Relaxed structures: HfZrCN

In HfZrCN, every Zr atom was replaced by Ti, Nb or Ta. Each began in the structure of HfZrCN, and the atoms and the lattice relaxed within its symmetry.

HfZrCN (P3m1), relaxed in PBE (VASP):
{"group": "P3m1", "cell": {"a": 3.216, "c": 5.538}, "sites": [["C", "1a", 0, 0, 0.9975], ["Hf", "1c", "2/3", "1/3", 0.7533], ["N", "1a", 0, 0, 0.5044], ["Zr", "1b", "1/3", "2/3", 0.2447]]}

HfTiCN (P3m1), relaxed in PBE (VASP):
{"group": "P3m1", "cell": {"a": 3.102, "c": 5.328}, "sites": [["C", "1a", 0, 0, 0.0128], ["Hf", "1c", "2/3", "1/3", 0.7524], ["N", "1a", 0, 0, 0.4912], ["Ti", "1b", "1/3", "2/3", 0.2436]]}

HfTaCN (P3m1), relaxed in PBE (VASP):
{"group": "P3m1", "cell": {"a": 3.123, "c": 5.445}, "sites": [["C", "1a", 0, 0, 0.0077], ["Hf", "1c", "2/3", "1/3", 0.7569], ["N", "1a", 0, 0, 0.4933], ["Ta", "1b", "1/3", "2/3", 0.2421]]}

HfNbCN (P3m1), held on the lattice of HfZrCN, relaxed in PBE (VASP):
{"group": "P3m1", "cell": {"a": 3.216, "c": 5.538}, "sites": [["C", "1a", 0, 0, 0.0074], ["Hf", "1c", "2/3", "1/3", 0.7571], ["N", "1a", 0, 0, 0.4946], ["Nb", "1b", "1/3", "2/3", 0.2408]]}
